Relaxed structures: Cs2RbRhO6

Biaxial strain was applied to Cs2RbRhO6 in the (001) plane. Positive strain is tensile. Indices refer to the conventional cell of the ordered crystal (Fm-3m). The atoms and the rest of the lattice relaxed, so that the only stress is the imposed one.

Cs2RbRhO6 (Fm-3m), -1% biaxial strain in the (001) plane, relaxed in r2SCAN (VASP):
{"group": "I4/mmm", "cell": {"a": 6.406, "c": 9.185}, "sites": [["Cs", "4d", 0, 0.5, 0.25], ["O", "4e", 0, 0, 0.2979], ["O", "8h", 0.2041, 0.2041, 0.5], ["Rb", "2a", 0, 0, 0], ["Rh", "2b", 0, 0, 0.5]]}

Cs2RbRhO6 (Fm-3m), -1% biaxial strain in the (001) plane, relaxed in PBEsol (Quantum ESPRESSO):
{"group": "I4/mmm", "cell": {"a": 6.345, "c": 9.093}, "sites": [["Cs", "4d", 0, 0.5, 0.25], ["O", "4e", 0, 0, 0.2952], ["O", "8h", 0.2067, 0.2067, 0.5], ["Rb", "2a", 0, 0, 0], ["Rh", "2b", 0, 0, 0.5]]}

Cs2RbRhO6 (Fm-3m), +1% biaxial strain in the (001) plane, relaxed in r2SCAN (VASP):
{"group": "I4/mmm", "cell": {"a": 6.535, "c": 9.121}, "sites": [["Cs", "4d", 0, 0.5, 0.25], ["O", "4e", 0, 0, 0.297], ["O", "8h", 0.201, 0.201, 0.5], ["Rb", "2a", 0, 0, 0], ["Rh", "2b", 0, 0, 0.5]]}

Cs2RbRhO6 (Fm-3m), +1% biaxial strain in the (001) plane, relaxed in PBEsol (Quantum ESPRESSO):
{"group": "I4/mmm", "cell": {"a": 6.473, "c": 9.037}, "sites": [["Cs", "4d", 0, 0.5, 0.25], ["O", "4e", 0, 0, 0.2945], ["O", "8h", 0.2036, 0.2036, 0.5], ["Rb", "2a", 0, 0, 0], ["Rh", "2b", 0, 0, 0.5]]}

Cs2RbRhO6 (Fm-3m), +2% biaxial strain in the (001) plane, relaxed in r2SCAN (VASP):
{"group": "I4/mmm", "cell": {"a": 6.6, "c": 9.092}, "sites": [["Cs", "4d", 0, 0.5, 0.25], ["O", "4e", 0, 0, 0.2966], ["O", "8h", 0.1994, 0.1994, 0.5], ["Rb", "2a", 0, 0, 0], ["Rh", "2b", 0, 0, 0.5]]}

Cs2RbRhO6 (Fm-3m), +2% biaxial strain in the (001) plane, relaxed in PBEsol (Quantum ESPRESSO):
{"group": "I4/mmm", "cell": {"a": 6.537, "c": 9.012}, "sites": [["Cs", "4d", 0, 0.5, 0.25], ["O", "4e", 0, 0, 0.2942], ["O", "8h", 0.202, 0.202, 0.5], ["Rb", "2a", 0, 0, 0], ["Rh", "2b", 0, 0, 0.5]]}

Cs2RbRhO6 (Fm-3m), +2% biaxial strain in the (001) plane, other dimensions held, relaxed in r2SCAN (VASP):
{"group": "I4/mmm", "cell": {"a": 6.6, "c": 9.151}, "sites": [["Cs", "4d", 0, 0.5, 0.25], ["O", "4e", 0, 0, 0.2976], ["O", "8h", 0.1994, 0.1994, 0.5], ["Rb", "2a", 0, 0, 0], ["Rh", "2b", 0, 0, 0.5]]}

Cs2RbRhO6 (Fm-3m), +2% biaxial strain in the (001) plane, other dimensions held, relaxed in PBEsol (Quantum ESPRESSO):
{"group": "I4/mmm", "cell": {"a": 6.537, "c": 9.064}, "sites": [["Cs", "4d", 0, 0.5, 0.25], ["O", "4e", 0, 0, 0.295], ["O", "8h", 0.2019, 0.2019, 0.5], ["Rb", "2a", 0, 0, 0], ["Rh", "2b", 0, 0, 0.5]]}
